Relaxed structures: CaF2

In CaF2, a fraction x of the F atoms was replaced by Br. Every composition used one cell of 12 atoms with 8 of these sites, and the atoms and the lattice relaxed.

Ca2BrF3 (Pn-3m), unstable to distortion according to a learned potential, relaxed in PBEsol (our DFT code):
{"group": "Pn-3m", "origin": 2, "cell": {"a": 6.016}, "sites": [["Br", "2a", 0.25, 0.25, 0.25], ["Ca", "4b", 0, 0, 0], ["F", "6d", 0.25, 0.25, 0.75]]}

Ca2BrF3 (Pn-3m), unstable to distortion according to a learned potential, relaxed in r2SCAN+D3(BJ)-ATM (our DFT code):
{"group": "Pn-3m", "origin": 2, "cell": {"a": 6.03}, "sites": [["Br", "2a", 0.25, 0.25, 0.25], ["Ca", "4b", 0, 0, 0], ["F", "6d", 0.25, 0.25, 0.75]]}

CaBrF (F-43m), relaxed in r2SCAN (our DFT code):
{"group": "F-43m", "cell": {"a": 6.449}, "sites": [["Br", "4d", 0.25, 0.25, 0.75], ["Ca", "4a", 0, 0, 0], ["F", "4c", 0.25, 0.25, 0.25]]}

CaBrF (F-43m), relaxed in PBEsol (our DFT code):
{"group": "F-43m", "cell": {"a": 6.399}, "sites": [["Br", "4d", 0.25, 0.25, 0.75], ["Ca", "4a", 0, 0, 0], ["F", "4c", 0.25, 0.25, 0.25]]}

CaBrF (F-43m), relaxed in LDA (VASP):
{"group": "F-43m", "cell": {"a": 6.296}, "sites": [["Br", "4d", 0.25, 0.25, 0.75], ["Ca", "4a", 0, 0, 0], ["F", "4c", 0.25, 0.25, 0.25]]}

CaBrF (F-43m), relaxed in TM (VASP):
{"group": "F-43m", "cell": {"a": 6.425}, "sites": [["Br", "4d", 0.25, 0.25, 0.75], ["Ca", "4a", 0, 0, 0], ["F", "4c", 0.25, 0.25, 0.25]]}

CaBrF (F-43m), relaxed in r2SCAN+D3(BJ)-ATM (our DFT code):
{"group": "F-43m", "cell": {"a": 6.422}, "sites": [["Br", "4d", 0.25, 0.25, 0.75], ["Ca", "4a", 0, 0, 0], ["F", "4c", 0.25, 0.25, 0.25]]}

CaBrF (F-43m), relaxed in PBEsol+D3(BJ) (SIESTA):
{"group": "F-43m", "cell": {"a": 6.327}, "sites": [["Br", "4d", 0.25, 0.25, 0.75], ["Ca", "4a", 0, 0, 0], ["F", "4c", 0.25, 0.25, 0.25]]}

Ca2Br3F (Pn-3m), unstable to distortion according to a learned potential, relaxed in PBEsol (our DFT code):
{"group": "Pn-3m", "origin": 2, "cell": {"a": 6.773}, "sites": [["Br", "6d", 0.25, 0.25, 0.75], ["Ca", "4c", 0, 0, 0.5], ["F", "2a", 0.25, 0.25, 0.25]]}

Ca2Br3F (Pn-3m), unstable to distortion according to a learned potential, relaxed in r2SCAN+D3(BJ)-ATM (our DFT code):
{"group": "Pn-3m", "origin": 2, "cell": {"a": 6.812}, "sites": [["Br", "6d", 0.25, 0.25, 0.75], ["Ca", "4c", 0, 0, 0.5], ["F", "2a", 0.25, 0.25, 0.25]]}

CaBr2 (Fm-3m), relaxed in TM (VASP):
{"group": "Fm-3m", "cell": {"a": 7.08}, "sites": [["Br", "8c", 0.25, 0.25, 0.25], ["Ca", "4a", 0, 0, 0]]}

CaBr2 (Fm-3m), relaxed in r2SCAN+D3(BJ)-ATM (our DFT code):
{"group": "Fm-3m", "cell": {"a": 7.092}, "sites": [["Br", "8c", 0.25, 0.25, 0.25], ["Ca", "4a", 0, 0, 0]]}

CaBr2 (Fm-3m), relaxed in PBEsol+D3(BJ) (SIESTA):
{"group": "Fm-3m", "cell": {"a": 6.967}, "sites": [["Br", "8c", 0.25, 0.25, 0.25], ["Ca", "4a", 0, 0, 0]]}
